Relaxed structures: SrB6

Films of SrB6 with (311) faces were cut to different thicknesses. Each has the bulk's composition, and bare surfaces. The in-plane lattice was held at the bulk's, and all atoms relaxed.

The (311) surface of SrB6 (Pm-3m), 3.8 Å film, relaxed in r2SCAN (VASP):
21
Lattice="5.9265 0 0 -2.9632 9.8279 0 0 0 16.5029" pbc="T T F"
B 2.963 0.493 6.654
B -0.761 2.703 6.815
B 0.761 2.703 6.815
Sr 0 7.395 7.063
B 2.073 1.794 7.158
B 3.853 1.794 7.158
B 0 3.935 7.689
B 2.963 7.5 7.884
B 2.04 0.128 8.008
B 3.887 0.128 8.008
Sr 2.963 4.467 8.251
B -2.04 8.807 8.494
B 2.04 8.807 8.494
B 2.963 1.434 8.619
B 0 5 8.814
B -2.073 7.14 9.345
B 2.073 7.14 9.345
Sr 0 1.54 9.44
B -0.761 6.232 9.688
B 0.761 6.232 9.688
B 2.963 8.441 9.848

The (311) surface of SrB6 (Pm-3m), 3.8 Å film, relaxed in PBEsol (Quantum ESPRESSO):
21
Lattice="5.9017 0 0 -2.9508 9.7868 0 0 0 16.5029" pbc="T T F"
B 2.951 0.482 6.641
B -0.764 2.708 6.795
B 0.764 2.708 6.795
B 2.063 1.787 7.145
B 3.839 1.787 7.145
Sr 0 7.367 7.128
B 0 3.922 7.681
B 2.951 7.454 7.892
B 2.031 0.13 8.004
B 3.87 0.13 8.004
Sr 2.951 4.449 8.251
B -2.031 8.767 8.499
B 2.031 8.767 8.499
B 2.951 1.443 8.611
B 0 4.975 8.822
Sr 0 1.53 9.375
B -2.063 7.11 9.358
B 2.063 7.11 9.358
B -0.764 6.189 9.708
B 0.764 6.189 9.708
B 2.951 8.415 9.862

The (311) surface of SrB6 (Pm-3m), 5.0 Å film, relaxed in r2SCAN (VASP):
28
Lattice="5.9265 0 0 -2.9632 9.8279 0 0 0 17.7612" pbc="T T F"
B 2.963 0.562 6.502
B -0.823 2.937 6.943
B 0.823 2.937 6.943
B 2.027 1.802 7.085
B 3.899 1.802 7.085
Sr 0 7.051 7.22
B 0 4.102 7.693
B 2.027 0.076 7.774
B 3.899 0.076 7.774
B 2.963 7.458 7.969
Sr 2.963 4.416 8.269
B -2.058 8.826 8.349
B 2.058 8.826 8.349
B 2.963 1.332 8.522
B 0 4.922 9.239
B -2.058 7.256 9.412
B 2.058 7.256 9.412
Sr 0 1.838 9.492
B 2.963 8.624 9.792
B -0.936 6.178 9.987
B 0.936 6.178 9.987
B 2.963 2.153 10.068
Sr 0 9.031 10.541
B -0.936 4.452 10.676
B 0.936 4.452 10.676
B 2.14 3.317 10.819
B 3.786 3.317 10.819
B 0 5.692 11.259

The (311) surface of SrB6 (Pm-3m), 5.0 Å film, relaxed in PBEsol (Quantum ESPRESSO):
28
Lattice="5.9017 0 0 -2.9508 9.7868 0 0 0 17.7612" pbc="T T F"
B 2.951 0.562 6.48
B -0.826 2.944 6.952
B 0.826 2.944 6.952
B 2.018 1.799 7.087
B 3.883 1.799 7.087
Sr 0 7.017 7.273
B 0 4.108 7.701
B 2.019 0.072 7.757
B 3.883 0.072 7.757
B 2.951 7.406 7.967
Sr 2.951 4.393 8.296
B -2.049 8.781 8.342
B 2.049 8.781 8.342
B 2.951 1.325 8.517
B 0 4.903 9.244
B -2.049 7.233 9.419
B 2.049 7.233 9.419
Sr 0 1.835 9.465
B 2.951 8.609 9.794
B -0.932 6.156 10.004
B 0.932 6.156 10.004
B 2.951 2.12 10.06
Sr 0 8.998 10.488
B -0.932 4.429 10.675
B 0.932 4.429 10.675
B 2.125 3.284 10.809
B 3.777 3.284 10.809
B 0 5.665 11.282

The (311) surface of SrB6 (Pm-3m), 6.3 Å film, relaxed in r2SCAN (VASP):
35
Lattice="5.9265 0 0 -2.9632 9.8279 0 0 0 19.0194" pbc="T T F"
B 2.963 0.57 6.751
B -0.846 2.904 7.005
B 0.846 2.904 7.005
Sr 0 7.173 7.145
B 2.009 1.788 7.23
B 3.918 1.788 7.23
B 0 4.146 7.489
B 2.963 7.478 7.735
B 2.029 0.094 8.024
B 3.898 0.094 8.024
Sr 2.963 4.523 8.173
B -2.098 8.817 8.498
B 2.098 8.817 8.498
B 2.963 1.413 8.695
B 0 4.908 9.025
B -2.073 7.221 9.227
B 2.073 7.221 9.227
Sr 0 1.787 9.51
B -0.891 6.181 9.792
B 0.891 6.181 9.792
B 2.963 8.494 9.994
B 2.963 2.161 10.325
B -0.865 4.585 10.521
B 0.865 4.585 10.521
Sr 0 8.879 10.847
B 2.029 3.479 10.996
B 3.898 3.479 10.996
B 0 5.924 11.284
B 2.963 9.255 11.531
B 2.009 1.785 11.79
B 3.918 1.785 11.79
Sr 2.963 6.229 11.874
B 0.846 0.669 12.014
B 5.081 0.669 12.014
B 2.963 3.004 12.268

The (311) surface of SrB6 (Pm-3m), 6.3 Å film, relaxed in PBEsol (Quantum ESPRESSO):
35
Lattice="5.9017 0 0 -2.9508 9.7868 0 0 0 19.0194" pbc="T T F"
B 2.951 0.563 6.726
B -0.846 2.909 7.024
B 0.846 2.909 7.024
B 2.003 1.783 7.239
B 3.899 1.783 7.239
Sr 0 7.158 7.192
B 0 4.159 7.492
B 2.951 7.44 7.738
B 2.024 0.097 8.017
B 3.877 0.097 8.017
Sr 2.951 4.49 8.214
B -2.086 8.78 8.493
B 2.086 8.78 8.493
B 2.951 1.411 8.7
B 0 4.884 9.033
B -2.063 7.186 9.222
B 2.063 7.186 9.222
Sr 0 1.779 9.51
B -0.887 6.159 9.798
B 0.887 6.159 9.798
B 2.951 8.462 9.987
B 2.951 2.148 10.319
B -0.865 4.565 10.526
B 0.865 4.565 10.526
Sr 0 8.856 10.806
B 2.024 3.462 11.002
B 3.877 3.462 11.002
B 0 5.905 11.281
B 2.951 9.187 11.528
B 2.003 1.776 11.78
B 3.899 1.776 11.78
Sr 2.951 6.188 11.827
B 0.846 0.65 11.995
B 5.056 0.65 11.995
B 2.951 2.996 12.293
